Relaxed structures: MgZn3O4

Biaxial strain was applied to MgZn3O4 in the (100) plane. Positive strain is tensile. Indices refer to the conventional cell of the ordered crystal (Cm). On the hexagonal axes of the simpler crystal in which Mg and Zn aren't told apart, (100) is of the type {0001}. The atoms and the rest of the lattice relaxed, so that the only stress is the imposed one.

MgZn3O4 (Cm), -1.5% biaxial strain in the (100) plane, relaxed in PBE:
{"group": "Cm", "cell": {"a": 22.054, "b": 3.242, "c": 5.591, "beta": 104.58}, "sites": [["Mg", "2a", 0.1248, 0.5, 0.2958], ["Mg", "2a", 0.4997, 0, 0.8305], ["O", "2a", 0.0303, 0, 0.6984], ["O", "2a", 0.0316, 0.5, 0.1944], ["O", "2a", 0.1549, 0.5, 0.9915], ["O", "2a", 0.1551, 0, 0.4873], ["O", "2a", 0.2802, 0.5, 0.4475], ["O", "2a", 0.2807, 0, 0.9484], ["O", "2a", 0.4061, 0.5, 0.2386], ["O", "2a", 0.4065, 0, 0.7386], ["Zn", "2a", 0, 0, 0.3321], ["Zn", "2a", 0.1241, 0, 0.7904], ["Zn", "2a", 0.2486, 0.5, 0.0811], ["Zn", "2a", 0.2486, 0, 0.5834], ["Zn", "2a", 0.3739, 0.5, 0.5413], ["Zn", "2a", 0.3743, 0, 0.0401]]}

MgZn3O4 (Cm), -3% biaxial strain in the (100) plane, relaxed in PBE:
{"group": "Cm", "cell": {"a": 22.302, "b": 3.193, "c": 5.506, "beta": 104.19}, "sites": [["Mg", "2a", 0.124, 0.5, 0.2949], ["Mg", "2a", 0.499, 0, 0.8299], ["O", "2a", 0.0311, 0, 0.6993], ["O", "2a", 0.0324, 0.5, 0.1949], ["O", "2a", 0.1558, 0.5, 0.9926], ["O", "2a", 0.1558, 0, 0.488], ["O", "2a", 0.2811, 0.5, 0.4486], ["O", "2a", 0.2815, 0, 0.9491], ["O", "2a", 0.407, 0.5, 0.2395], ["O", "2a", 0.4074, 0, 0.7394], ["Zn", "2a", 0.1232, 0, 0.7898], ["Zn", "2a", 0.2476, 0, 0.5822], ["Zn", "2a", 0.2477, 0.5, 0.0805], ["Zn", "2a", 0.373, 0.5, 0.5406], ["Zn", "2a", 0.3734, 0, 0.0391], ["Zn", "2a", 0.4992, 0.5, 0.3309]]}

MgZn3O4 (Cm), -4.5% biaxial strain in the (100) plane, relaxed in PBE:
{"group": "Cm", "cell": {"a": 22.542, "b": 3.143, "c": 5.42, "beta": 103.81}, "sites": [["Mg", "2a", 0.1233, 0.5, 0.2941], ["Mg", "2a", 0.4983, 0, 0.8295], ["O", "2a", 0.0319, 0, 0.7002], ["O", "2a", 0.0333, 0.5, 0.1956], ["O", "2a", 0.1566, 0, 0.4887], ["O", "2a", 0.1567, 0.5, 0.9935], ["O", "2a", 0.282, 0.5, 0.4496], ["O", "2a", 0.2823, 0, 0.9498], ["O", "2a", 0.4078, 0.5, 0.2403], ["O", "2a", 0.4083, 0, 0.7403], ["Zn", "2a", 0.1222, 0, 0.7892], ["Zn", "2a", 0.2467, 0, 0.5812], ["Zn", "2a", 0.2469, 0.5, 0.0797], ["Zn", "2a", 0.3722, 0.5, 0.54], ["Zn", "2a", 0.3725, 0, 0.038], ["Zn", "2a", 0.4983, 0.5, 0.3298]]}

MgZn3O4 (Cm), -4.5% biaxial strain in the (100) plane, other dimensions held, relaxed in PBE:
{"group": "Cm", "cell": {"a": 21.73, "b": 3.143, "c": 5.42, "beta": 104.35}, "sites": [["Mg", "2a", 0.1242, 0.5, 0.2958], ["Mg", "2a", 0.4992, 0, 0.8297], ["O", "2a", 0.0307, 0, 0.6985], ["O", "2a", 0.0325, 0.5, 0.1937], ["O", "2a", 0.1555, 0.5, 0.9932], ["O", "2a", 0.1555, 0, 0.4881], ["O", "2a", 0.281, 0.5, 0.4487], ["O", "2a", 0.2814, 0, 0.9492], ["O", "2a", 0.4069, 0.5, 0.2393], ["O", "2a", 0.4075, 0, 0.7394], ["Zn", "2a", 0.1231, 0, 0.7906], ["Zn", "2a", 0.2477, 0, 0.5825], ["Zn", "2a", 0.2478, 0.5, 0.0807], ["Zn", "2a", 0.3733, 0.5, 0.541], ["Zn", "2a", 0.3737, 0, 0.039], ["Zn", "2a", 0.4994, 0.5, 0.33]]}
